Relaxed structures: Zr7C3N4

In Zr7C3N4, one N atom in 12 (site 2 of 4) was replaced by F, P or As. All runs used one cell of 42 atoms, in which the atoms and the lattice relaxed.

Zr7C3N4 (Cm), relaxed in N12 (VASP):
{"group": "Cm", "cell": {"a": 5.617, "b": 3.244, "c": 18.617, "beta": 95.78}, "sites": [["C", "2a", 0.0011, 0, 0.0033], ["C", "2a", 0.2851, 0, 0.8554], ["C", "2a", 0.3567, 0.5, 0.57], ["N", "2a", 0.0711, 0.5, 0.7133], ["N", "2a", 0.1419, 0, 0.4257], ["N", "2a", 0.2154, 0.5, 0.1463], ["N", "2a", 0.4287, 0, 0.286], ["Zr", "2a", 0.0723, 0, 0.2167], ["Zr", "2a", 0.1432, 0.5, 0.9296], ["Zr", "2a", 0.2135, 0, 0.6402], ["Zr", "2a", 0.2852, 0.5, 0.3558], ["Zr", "2a", 0.3577, 0, 0.0723], ["Zr", "2a", 0.4286, 0.5, 0.7865], ["Zr", "2a", 0.4995, 0, 0.4989]]}

Zr7C3N4 (Cm), relaxed in r2SCAN+rVV10 (our DFT code):
{"group": "Cm", "cell": {"a": 5.676, "b": 3.279, "c": 18.806, "beta": 95.79}, "sites": [["C", "2a", 0.1434, 0, 0.4303], ["C", "2a", 0.215, 0.5, 0.1449], ["C", "2a", 0.4987, 0.5, 0.9961], ["N", "2a", 0.0713, 0.5, 0.7139], ["N", "2a", 0.2844, 0, 0.8531], ["N", "2a", 0.3582, 0.5, 0.5747], ["N", "2a", 0.429, 0, 0.287], ["Zr", "2a", 0.0006, 0.5, 0.5013], ["Zr", "2a", 0.0714, 0, 0.2136], ["Zr", "2a", 0.1422, 0.5, 0.9274], ["Zr", "2a", 0.2149, 0, 0.6444], ["Zr", "2a", 0.2866, 0.5, 0.36], ["Zr", "2a", 0.3568, 0, 0.0703], ["Zr", "2a", 0.4275, 0.5, 0.7829]]}

Zr7C3N4 (Cm), relaxed in HSE06 (our DFT code):
{"group": "Cm", "cell": {"a": 5.658, "b": 3.269, "c": 18.751, "beta": 95.79}, "sites": [["C", "2a", 0.1435, 0, 0.4303], ["C", "2a", 0.215, 0.5, 0.1449], ["C", "2a", 0.4986, 0.5, 0.9961], ["N", "2a", 0.0713, 0.5, 0.7139], ["N", "2a", 0.2844, 0, 0.8532], ["N", "2a", 0.3582, 0.5, 0.5746], ["N", "2a", 0.4291, 0, 0.287], ["Zr", "2a", 0.0007, 0.5, 0.5013], ["Zr", "2a", 0.0714, 0, 0.2135], ["Zr", "2a", 0.1422, 0.5, 0.9275], ["Zr", "2a", 0.2149, 0, 0.6445], ["Zr", "2a", 0.2866, 0.5, 0.36], ["Zr", "2a", 0.3567, 0, 0.0703], ["Zr", "2a", 0.4274, 0.5, 0.7828]]}

F substituting for N (site 2 of 4) in Zr7C3N4 (Cm), 1 in 12, relaxed in r2SCAN (our DFT code):
42
Lattice="4.9496 -2.8576 0.0003 4.9486 2.8559 0.0002 -1.6489 0.952 18.7836" pbc="T T T"
Zr 1.653 -0.954 1.336
Zr 4.946 -0.955 1.337
Zr 3.299 1.908 1.337
C 3.3 -1.905 2.728
C 1.65 0.952 2.732
C 4.949 0.951 2.733
Zr 0.001 0 4.008
Zr 3.298 0 4.009
Zr 6.598 0 4.009
N 1.65 -0.953 5.384
N 4.95 -0.954 5.384
N 3.3 1.904 5.384
Zr 3.298 -1.904 6.752
Zr 1.65 0.948 6.752
Zr 4.953 0.953 6.752
C 0.005 -0.003 8.064
C 3.297 -0.002 8.065
C 6.599 0.002 8.065
Zr 4.95 -0.953 9.344
Zr 3.299 1.903 9.344
Zr 1.649 -0.952 9.427
N 3.278 -1.893 10.812
N 1.65 0.924 10.812
N 4.973 0.965 10.813
Zr 6.599 -0.195 12.027
Zr -0.167 0.096 12.028
Zr 3.467 0.096 12.027
F 1.65 -0.953 13.441
N 4.95 -0.953 13.399
N 3.299 1.903 13.398
Zr 3.477 -2.007 14.778
Zr 4.773 0.849 14.778
Zr 1.65 1.155 14.778
N 0.021 -0.012 16.013
N 3.279 -0.012 16.012
N 6.599 0.022 16.012
Zr 1.652 -0.954 17.401
Zr 4.951 -0.954 17.499
Zr 3.3 1.903 17.499
C 3.302 -1.907 18.722
C 4.948 0.949 18.722
C 1.651 0.954 18.722

F substituting for N (site 2 of 4) in Zr7C3N4 (Cm), 1 in 12, relaxed in PBEsol (our DFT code):
42
Lattice="4.9094 -2.8345 0.0002 4.9088 2.8333 0.0001 -1.636 0.9446 18.6237" pbc="T T T"
Zr 1.639 -0.946 1.326
Zr 4.906 -0.947 1.327
Zr 3.272 1.892 1.327
C 3.274 -1.89 2.699
C 1.636 0.945 2.702
C 4.909 0.944 2.703
Zr 0.001 -0.001 3.983
Zr 3.272 0 3.984
Zr 6.545 0 3.984
N 1.636 -0.945 5.336
N 4.909 -0.945 5.338
N 3.273 1.889 5.338
Zr 3.271 -1.889 6.687
Zr 1.637 0.941 6.687
Zr 4.912 0.945 6.687
C 0.005 -0.003 7.994
C 3.269 -0.003 7.994
C 6.545 0.004 7.994
Zr 1.636 -0.944 9.348
Zr 4.91 -0.945 9.276
Zr 3.273 1.888 9.276
N 3.252 -1.878 10.708
N 1.637 0.919 10.708
N 4.931 0.956 10.708
Zr 6.546 -0.179 11.922
Zr -0.154 0.089 11.923
Zr 3.427 0.089 11.922
F 1.637 -0.945 13.334
N 4.909 -0.945 13.286
N 3.273 1.889 13.285
Zr 3.438 -1.985 14.655
Zr 4.745 0.849 14.655
Zr 1.637 1.134 14.655
N 0.021 -0.012 15.887
N 3.252 -0.012 15.886
N 6.545 0.023 15.886
Zr 1.637 -0.945 17.248
Zr 4.91 -0.945 17.336
Zr 3.273 1.888 17.336
C 3.275 -1.891 18.57
C 1.637 0.946 18.571
C 4.908 0.943 18.571

F substituting for N (site 2 of 4) in Zr7C3N4 (Cm), 1 in 12, relaxed in N12 (VASP):
42
Lattice="4.8882 -2.8222 0.0003 4.8875 2.821 0.0002 -1.6284 0.9402 18.5584" pbc="T T T"
Zr 1.632 -0.942 1.322
Zr 4.886 -0.943 1.323
Zr 3.258 1.883 1.323
C 3.26 -1.882 2.689
C 1.629 0.941 2.692
C 4.888 0.94 2.692
Zr 0.001 -0.001 3.961
Zr 3.257 -0.001 3.961
Zr 6.517 0 3.962
N 1.629 -0.941 5.313
N 4.888 -0.942 5.315
N 3.259 1.881 5.315
Zr 3.258 -1.881 6.665
Zr 1.63 0.937 6.665
Zr 4.891 0.941 6.665
C 0.006 -0.003 7.961
C 3.255 -0.003 7.961
C 6.518 0.004 7.962
Zr 4.889 -0.941 9.234
Zr 3.259 1.88 9.234
Zr 1.629 -0.941 9.301
N 3.238 -1.87 10.672
N 1.63 0.915 10.673
N 4.91 0.952 10.673
Zr 6.518 -0.18 11.882
Zr -0.155 0.089 11.883
Zr 3.414 0.089 11.882
N 4.889 -0.942 13.24
N 3.259 1.88 13.24
F 1.626 -0.939 13.286
Zr 3.424 -1.977 14.605
Zr 4.724 0.845 14.605
Zr 1.63 1.13 14.605
N 0.021 -0.012 15.832
N 3.239 -0.012 15.832
N 6.518 0.022 15.832
Zr 1.631 -0.942 17.205
Zr 4.89 -0.942 17.287
Zr 3.26 1.879 17.286
C 3.26 -1.882 18.512
C 1.63 0.94 18.512
C 4.888 0.939 18.512

F substituting for N (site 2 of 4) in Zr7C3N4 (Cm), 1 in 12, relaxed in r2SCAN+rVV10 (our DFT code):
42
Lattice="4.9396 -2.8519 0.0003 4.9386 2.8502 0.0001 -1.6457 0.9502 18.7432" pbc="T T T"
Zr 1.65 -0.952 1.333
Zr 4.936 -0.953 1.334
Zr 3.292 1.904 1.333
C 3.294 -1.902 2.722
C 4.939 0.949 2.725
C 1.646 0.95 2.725
Zr 0.001 0 4.002
Zr 3.291 0 4.002
Zr 6.584 0 4.002
N 1.646 -0.951 5.372
N 4.94 -0.952 5.373
N 3.293 1.9 5.373
Zr 3.292 -1.9 6.737
Zr 1.647 0.946 6.737
Zr 4.943 0.951 6.737
C 0.005 -0.003 8.048
C 3.289 -0.003 8.049
C 6.586 0.003 8.049
Zr 4.94 -0.951 9.33
Zr 3.293 1.899 9.33
Zr 1.646 -0.95 9.407
N 3.271 -1.889 10.788
N 1.647 0.923 10.788
N 4.963 0.963 10.788
Zr 6.586 -0.189 12.003
Zr -0.162 0.093 12.004
Zr 3.455 0.093 12.003
F 1.649 -0.952 13.413
N 4.94 -0.951 13.37
N 3.292 1.9 13.37
Zr 3.465 -2 14.744
Zr 4.768 0.851 14.744
Zr 1.646 1.147 14.744
N 0.021 -0.012 15.979
N 3.272 -0.012 15.978
N 6.585 0.022 15.978
Zr 1.648 -0.952 17.362
Zr 4.941 -0.952 17.455
Zr 3.293 1.899 17.455
C 3.295 -1.902 18.681
C 4.938 0.948 18.681
C 1.647 0.952 18.681

F substituting for N (site 2 of 4) in Zr7C3N4 (Cm), 1 in 12, relaxed in HSE06 (our DFT code):
42
Lattice="4.9271 -2.8447 0.0006 4.926 2.8427 0.0003 -1.6407 0.9473 18.6943" pbc="T T T"
Zr 1.646 -0.95 1.329
Zr 4.923 -0.951 1.33
Zr 3.284 1.899 1.33
C 3.286 -1.897 2.716
C 1.642 0.948 2.72
C 4.926 0.946 2.721
Zr 0.001 0 3.988
Zr 3.283 0 3.988
Zr 6.567 -0.001 3.989
N 1.643 -0.948 5.357
N 4.927 -0.949 5.358
N 3.285 1.895 5.358
Zr 3.285 -1.896 6.723
Zr 1.643 0.943 6.722
Zr 4.931 0.948 6.722
C 0.005 -0.003 8.025
C 3.282 -0.003 8.026
C 6.569 0.002 8.026
Zr 4.928 -0.949 9.298
Zr 3.285 1.894 9.297
Zr 1.641 -0.947 9.382
N 3.264 -1.885 10.762
N 1.643 0.92 10.763
N 4.95 0.96 10.763
Zr 6.569 -0.199 11.972
Zr -0.17 0.098 11.972
Zr 3.456 0.098 11.972
N 4.928 -0.949 13.333
N 3.285 1.894 13.333
F 1.642 -0.948 13.381
Zr 3.465 -2.001 14.706
Zr 4.748 0.843 14.705
Zr 1.643 1.154 14.705
N 0.02 -0.012 15.936
N 3.266 -0.012 15.936
N 6.569 0.021 15.936
Zr 1.646 -0.95 17.318
Zr 4.93 -0.95 17.419
Zr 3.286 1.893 17.419
C 3.288 -1.899 18.634
C 1.644 0.95 18.634
C 4.926 0.944 18.634

P substituting for N (site 2 of 4) in Zr7C3N4 (Cm), 1 in 12, relaxed in r2SCAN (our DFT code):
42
Lattice="4.962 -2.8648 -0.0015 4.963 2.8666 -0.0007 -1.6582 0.9573 18.9212" pbc="T T T"
Zr 1.656 -0.956 1.366
Zr 4.959 -0.955 1.366
Zr 3.308 1.914 1.366
C 3.307 -1.91 2.757
C 1.654 0.956 2.762
C 4.962 0.956 2.761
Zr 0.001 -0.001 4.04
Zr 3.309 0.001 4.039
Zr 6.616 0 4.039
N 1.653 -0.954 5.415
N 4.962 -0.954 5.412
N 3.308 1.911 5.413
Zr 3.302 -1.906 6.773
Zr 1.653 0.953 6.774
Zr 4.964 0.959 6.773
C -0.004 0.002 8.087
C 3.309 0.003 8.086
C 6.615 0 8.085
Zr 4.961 -0.954 9.397
Zr 3.307 1.911 9.397
Zr 1.653 -0.954 9.453
N 3.293 -1.901 10.775
N 1.652 0.943 10.775
N 4.973 0.964 10.774
Zr 6.613 -0.137 12.095
Zr -0.124 0.072 12.096
Zr 3.426 0.073 12.095
P 1.651 -0.953 13.505
N 4.96 -0.952 13.506
N 3.306 1.912 13.507
Zr 3.427 -1.979 14.91
Zr 4.838 0.887 14.91
Zr 1.652 1.098 14.911
N 0.006 -0.003 16.238
N 3.296 -0.002 16.238
N 6.612 0.013 16.237
Zr 1.649 -0.952 17.58
Zr 4.957 -0.951 17.636
Zr 3.303 1.914 17.637
C -1.656 0.956 18.9
C 1.65 0.961 18.9
C 4.956 0.957 18.899

P substituting for N (site 2 of 4) in Zr7C3N4 (Cm), 1 in 12, relaxed in PBEsol (our DFT code):
42
Lattice="4.9232 -2.8424 -0.0012 4.9237 2.8433 -0.0006 -1.6444 0.9494 18.7576" pbc="T T T"
Zr 1.643 -0.949 1.354
Zr 4.921 -0.948 1.354
Zr 3.282 1.898 1.354
C 3.281 -1.895 2.729
C 1.641 0.948 2.733
C 4.923 0.948 2.732
Zr 0.001 -0.001 4.013
Zr 3.283 0.001 4.012
Zr 6.564 0 4.012
N 1.64 -0.947 5.367
N 4.923 -0.947 5.364
N 3.282 1.896 5.365
Zr 3.277 -1.892 6.71
Zr 1.64 0.945 6.711
Zr 4.925 0.95 6.71
C -0.003 0.002 8.016
C 3.282 0.002 8.015
C 6.563 0 8.015
Zr 4.923 -0.947 9.324
Zr 3.282 1.896 9.325
Zr 1.64 -0.947 9.372
N 3.263 -1.884 10.68
N 1.639 0.93 10.68
N 4.938 0.959 10.679
Zr 6.562 -0.131 11.985
Zr -0.117 0.068 11.987
Zr 3.395 0.068 11.986
P 1.639 -0.946 13.389
N 4.921 -0.946 13.389
N 3.28 1.897 13.389
Zr 3.396 -1.961 14.786
Zr 4.804 0.882 14.786
Zr 1.639 1.084 14.787
N 0.011 -0.006 16.101
N 3.266 -0.005 16.101
N 6.561 0.018 16.101
Zr 1.636 -0.945 17.425
Zr 4.919 -0.944 17.474
Zr 3.278 1.898 17.474
C -1.642 0.948 18.743
C 4.918 0.949 18.742
C 1.638 0.952 18.743

P substituting for N (site 2 of 4) in Zr7C3N4 (Cm), 1 in 12, relaxed in N12 (VASP):
42
Lattice="4.8991 -2.8285 -0.0013 4.8998 2.8297 -0.0006 -1.6366 0.9449 18.6817" pbc="T T T"
Zr 1.635 -0.944 1.349
Zr 4.897 -0.943 1.349
Zr 3.266 1.888 1.349
C 3.266 -1.885 2.716
C 1.633 0.943 2.719
C 4.899 0.944 2.718
Zr 0.001 -0.001 3.99
Zr 3.267 0.001 3.989
Zr 6.533 0 3.989
N 1.632 -0.942 5.341
N 4.899 -0.942 5.339
N 3.266 1.887 5.34
Zr 3.261 -1.883 6.685
Zr 1.632 0.942 6.686
Zr 4.9 0.946 6.685
C -0.002 0.001 7.982
C 3.265 0.001 7.981
C 6.531 0.001 7.98
Zr 1.632 -0.942 9.322
Zr 4.898 -0.942 9.282
Zr 3.265 1.887 9.282
N 3.246 -1.874 10.638
N 1.631 0.924 10.638
N 4.915 0.955 10.637
Zr 6.53 -0.12 11.939
Zr -0.108 0.062 11.94
Zr 3.37 0.063 11.939
P 1.63 -0.941 13.337
N 4.897 -0.941 13.335
N 3.264 1.888 13.336
Zr 3.371 -1.947 14.726
Zr 4.789 0.882 14.726
Zr 1.631 1.07 14.727
N 0.011 -0.007 16.039
N 3.249 -0.006 16.039
N 6.529 0.019 16.038
Zr 1.628 -0.94 17.368
Zr 4.895 -0.939 17.409
Zr 3.262 1.889 17.41
C -1.636 0.944 18.671
C 1.63 0.947 18.671
C 4.895 0.945 18.67

P substituting for N (site 2 of 4) in Zr7C3N4 (Cm), 1 in 12, relaxed in r2SCAN+rVV10 (our DFT code):
42
Lattice="4.9526 -2.8594 -0.0015 4.9535 2.861 -0.0007 -1.655 0.9555 18.8832" pbc="T T T"
Zr 1.653 -0.954 1.363
Zr 4.95 -0.953 1.363
Zr 3.302 1.91 1.363
C 3.301 -1.906 2.751
C 1.651 0.954 2.756
C 4.953 0.954 2.755
Zr 0.001 -0.001 4.034
Zr 3.303 0.001 4.033
Zr 6.604 0 4.033
N 1.649 -0.952 5.404
N 4.952 -0.952 5.401
N 3.301 1.908 5.402
Zr 3.296 -1.903 6.759
Zr 1.649 0.951 6.76
Zr 4.955 0.957 6.759
C -0.003 0.002 8.071
C 3.302 0.003 8.07
C 6.602 0 8.069
Zr 1.65 -0.953 9.434
Zr 4.952 -0.952 9.38
Zr 3.301 1.908 9.381
N 3.285 -1.897 10.753
N 1.649 0.94 10.753
N 4.964 0.963 10.752
Zr 6.601 -0.135 12.07
Zr -0.122 0.07 12.071
Zr 3.418 0.071 12.07
P 1.648 -0.951 13.477
N 4.95 -0.951 13.479
N 3.299 1.908 13.479
Zr 3.418 -1.974 14.88
Zr 4.83 0.886 14.881
Zr 1.649 1.094 14.881
N 0.007 -0.004 16.206
N 3.288 -0.002 16.206
N 6.6 0.015 16.205
Zr 1.645 -0.95 17.544
Zr 4.948 -0.949 17.598
Zr 3.297 1.91 17.598
C -1.653 0.954 18.862
C 1.647 0.959 18.862
C 4.947 0.955 18.861

P substituting for N (site 2 of 4) in Zr7C3N4 (Cm), 1 in 12, relaxed in HSE06 (our DFT code):
42
Lattice="4.9381 -2.851 -0.0018 4.9393 2.853 -0.0009 -1.6512 0.9533 18.8278" pbc="T T T"
Zr 1.648 -0.952 1.36
Zr 4.935 -0.951 1.359
Zr 3.292 1.905 1.359
C 3.292 -1.9 2.742
C 1.646 0.952 2.748
C 4.938 0.952 2.747
Zr 0.001 0 4.02
Zr 3.293 0.002 4.019
Zr 6.584 0 4.018
N 1.644 -0.949 5.389
N 4.938 -0.948 5.385
N 3.292 1.902 5.385
Zr 3.286 -1.897 6.739
Zr 1.644 0.948 6.739
Zr 4.94 0.955 6.739
C -0.005 0.003 8.048
C 3.293 0.004 8.047
C 6.583 0 8.046
Zr 4.937 -0.948 9.348
Zr 3.291 1.902 9.348
Zr 1.644 -0.949 9.412
N 3.278 -1.892 10.72
N 1.644 0.941 10.72
N 4.946 0.959 10.719
Zr 6.58 -0.148 12.04
Zr -0.135 0.078 12.043
Zr 3.419 0.079 12.041
P 1.642 -0.948 13.437
N 4.936 -0.947 13.439
N 3.289 1.903 13.44
Zr 3.419 -1.974 14.831
Zr 4.805 0.877 14.832
Zr 1.644 1.105 14.833
N 0.004 -0.002 16.159
N 3.28 0 16.159
N 6.579 0.013 16.159
Zr 1.64 -0.947 17.487
Zr 4.932 -0.945 17.551
Zr 3.286 1.905 17.552
C -1.649 0.952 18.806
C 1.641 0.958 18.806
C 4.931 0.953 18.805

As substituting for N (site 2 of 4) in Zr7C3N4 (Cm), 1 in 12, relaxed in r2SCAN (our DFT code):
42
Lattice="4.9733 -2.8714 -0.001 4.9736 2.8719 -0.0005 -1.6607 0.9588 18.9706" pbc="T T T"
Zr 1.661 -0.959 1.381
Zr 4.969 -0.959 1.38
Zr 3.315 1.919 1.381
C 3.315 -1.914 2.768
C 1.658 0.958 2.774
C 4.973 0.957 2.774
Zr 6.63 -0.002 4.05
Zr 0.001 -0.001 4.051
Zr 3.317 0.002 4.05
N 1.657 -0.957 5.428
N 4.973 -0.956 5.422
N 3.315 1.914 5.422
Zr 3.308 -1.91 6.779
Zr 1.657 0.952 6.78
Zr 4.978 0.961 6.779
C -0.007 0.004 8.094
C 3.32 0.004 8.093
C 6.63 -0.006 8.093
Zr 4.973 -0.956 9.392
Zr 3.315 1.914 9.393
Zr 1.657 -0.957 9.478
N 3.293 -1.901 10.782
N 1.657 0.935 10.78
N 4.992 0.969 10.78
Zr 6.629 -0.195 12.097
Zr -0.172 0.099 12.099
Zr 3.483 0.1 12.097
As 1.656 -0.956 13.54
N 4.973 -0.954 13.539
N 3.313 1.914 13.539
Zr 3.485 -2.012 14.98
Zr 4.8 0.859 14.982
Zr 1.656 1.157 14.983
N 0.017 -0.01 16.302
N 3.295 -0.007 16.303
N 6.627 0.022 16.303
Zr 1.654 -0.955 17.625
Zr 4.969 -0.954 17.713
Zr 3.311 1.917 17.713
C -1.655 0.955 18.964
C 1.655 0.967 18.964
C 4.964 0.955 18.964

As substituting for N (site 2 of 4) in Zr7C3N4 (Cm), 1 in 12, relaxed in PBEsol (our DFT code):
42
Lattice="4.9335 -2.8483 -0.0015 4.9339 2.849 -0.0008 -1.6488 0.9519 18.806" pbc="T T T"
C 0.005 -0.003 0
C 3.289 0.007 -0.001
C 6.572 -0.003 -0.001
Zr 1.647 -0.951 1.369
Zr 4.93 -0.95 1.368
Zr 3.288 1.903 1.369
C 3.288 -1.898 2.739
C 4.933 0.95 2.744
C 1.644 0.95 2.745
Zr 0.001 -0.001 4.024
Zr 3.29 0.002 4.023
Zr 6.577 -0.001 4.022
N 1.643 -0.949 5.378
N 4.933 -0.948 5.373
N 3.288 1.9 5.374
Zr 3.282 -1.895 6.715
Zr 1.643 0.946 6.716
Zr 4.936 0.953 6.715
C -0.007 0.004 8.023
C 3.293 0.004 8.022
C 6.577 -0.005 8.021
Zr 4.933 -0.948 9.319
Zr 3.288 1.9 9.32
Zr 1.643 -0.949 9.393
N 3.262 -1.883 10.685
N 1.643 0.923 10.684
N 4.956 0.964 10.684
Zr 6.575 -0.185 11.988
Zr -0.165 0.095 11.99
Zr 3.448 0.096 11.988
As 1.641 -0.948 13.423
N 4.932 -0.946 13.421
N 3.286 1.9 13.422
Zr 3.45 -1.992 14.853
Zr 4.767 0.856 14.854
Zr 1.642 1.141 14.855
N 0.019 -0.011 16.164
N 3.263 -0.009 16.165
N 6.573 0.028 16.164
Zr 1.639 -0.946 17.471
Zr 4.928 -0.945 17.547
Zr 3.283 1.902 17.548

As substituting for N (site 2 of 4) in Zr7C3N4 (Cm), 1 in 12, relaxed in N12 (VASP):
42
Lattice="4.9099 -2.8347 -0.0016 4.9104 2.8356 -0.0008 -1.6412 0.9475 18.7296" pbc="T T T"
C 0.004 -0.002 0.003
C 3.273 0.006 0.003
C 6.542 -0.002 0.002
Zr 1.639 -0.946 1.364
Zr 4.907 -0.946 1.363
Zr 3.273 1.894 1.364
C 3.273 -1.889 2.726
C 1.637 0.946 2.731
C 4.91 0.945 2.73
Zr 0.001 -0.001 4
Zr 3.274 0.001 3.999
Zr 6.546 -0.001 3.998
N 4.909 -0.944 5.348
N 3.272 1.891 5.349
N 1.635 -0.944 5.352
Zr 3.267 -1.886 6.69
Zr 1.635 0.942 6.691
Zr 4.912 0.949 6.69
C -0.006 0.003 7.988
C 3.275 0.003 7.987
C 6.545 -0.003 7.986
Zr 1.635 -0.944 9.343
Zr 4.909 -0.944 9.275
Zr 3.272 1.891 9.275
N 3.246 -1.874 10.643
N 1.635 0.919 10.643
N 4.932 0.96 10.642
Zr 6.543 -0.179 11.942
Zr -0.16 0.092 11.945
Zr 3.427 0.093 11.943
As 1.633 -0.943 13.37
N 4.908 -0.942 13.367
N 3.27 1.891 13.368
Zr 3.43 -1.98 14.791
Zr 4.747 0.854 14.793
Zr 1.634 1.132 14.794
N 0.018 -0.011 16.1
N 3.247 -0.009 16.101
N 6.542 0.028 16.1
Zr 1.631 -0.942 17.414
Zr 4.904 -0.941 17.484
Zr 3.267 1.893 17.485

As substituting for N (site 2 of 4) in Zr7C3N4 (Cm), 1 in 12, relaxed in r2SCAN+rVV10 (our DFT code):
42
Lattice="4.9636 -2.8657 -0.0011 4.9639 2.8663 -0.0006 -1.6577 0.9571 18.9315" pbc="T T T"
Zr 1.658 -0.957 1.378
Zr 4.959 -0.957 1.377
Zr 3.309 1.915 1.378
C 3.308 -1.91 2.762
C 1.655 0.956 2.768
C 4.963 0.955 2.768
Zr 0.001 -0.001 4.045
Zr 3.31 0.002 4.044
Zr 6.617 -0.002 4.043
N 1.654 -0.955 5.416
N 4.963 -0.954 5.411
N 3.308 1.911 5.412
Zr 3.302 -1.906 6.765
Zr 1.654 0.95 6.765
Zr 4.968 0.959 6.765
C -0.007 0.004 8.078
C 3.314 0.004 8.077
C 6.617 -0.005 8.076
Zr 4.963 -0.954 9.376
Zr 3.308 1.911 9.377
Zr 1.654 -0.955 9.458
N 3.285 -1.896 10.759
N 1.654 0.932 10.758
N 4.984 0.968 10.758
Zr 6.615 -0.193 12.072
Zr -0.17 0.098 12.073
Zr 3.475 0.099 12.072
As 1.652 -0.954 13.512
N 4.963 -0.952 13.511
N 3.306 1.91 13.511
Zr 3.476 -2.007 14.949
Zr 4.792 0.859 14.951
Zr 1.653 1.153 14.952
N 0.018 -0.01 16.269
N 3.287 -0.008 16.27
N 6.614 0.024 16.269
Zr 1.65 -0.953 17.587
Zr 4.959 -0.952 17.672
Zr 3.305 1.913 17.673
C -1.652 0.954 18.925
C 1.652 0.965 18.925
C 4.954 0.954 18.924

As substituting for N (site 2 of 4) in Zr7C3N4 (Cm), 1 in 12, relaxed in HSE06 (our DFT code):
42
Lattice="4.9502 -2.858 -0.0007 4.9503 2.8582 -0.0004 -1.6522 0.9539 18.8718" pbc="T T T"
Zr 1.654 -0.955 1.373
Zr 4.946 -0.954 1.372
Zr 3.299 1.91 1.372
C 3.3 -1.905 2.753
C 1.65 0.953 2.759
C 4.95 0.952 2.759
Zr 0.001 -0.001 4.03
Zr 3.302 0.002 4.029
Zr 6.599 -0.002 4.028
N 1.649 -0.952 5.399
N 4.95 -0.951 5.394
N 3.299 1.905 5.395
Zr 3.293 -1.901 6.745
Zr 1.65 0.947 6.745
Zr 4.955 0.956 6.745
C -0.007 0.004 8.054
C 3.305 0.004 8.053
C 6.6 -0.006 8.053
Zr 4.95 -0.952 9.344
Zr 3.299 1.905 9.344
Zr 1.65 -0.953 9.433
N 3.281 -1.894 10.727
N 1.65 0.934 10.725
N 4.966 0.962 10.725
Zr 6.598 -0.2 12.042
Zr -0.175 0.101 12.043
Zr 3.473 0.102 12.043
As 1.649 -0.952 13.469
N 4.95 -0.95 13.469
N 3.298 1.905 13.469
Zr 3.473 -2.005 14.896
Zr 4.774 0.853 14.898
Zr 1.649 1.155 14.898
N 0.015 -0.009 16.217
N 3.282 -0.007 16.218
N 6.597 0.019 16.217
Zr 1.647 -0.951 17.528
Zr 4.947 -0.95 17.62
Zr 3.297 1.907 17.62
C -1.647 0.951 18.864
C 1.648 0.961 18.864
C 4.942 0.95 18.864
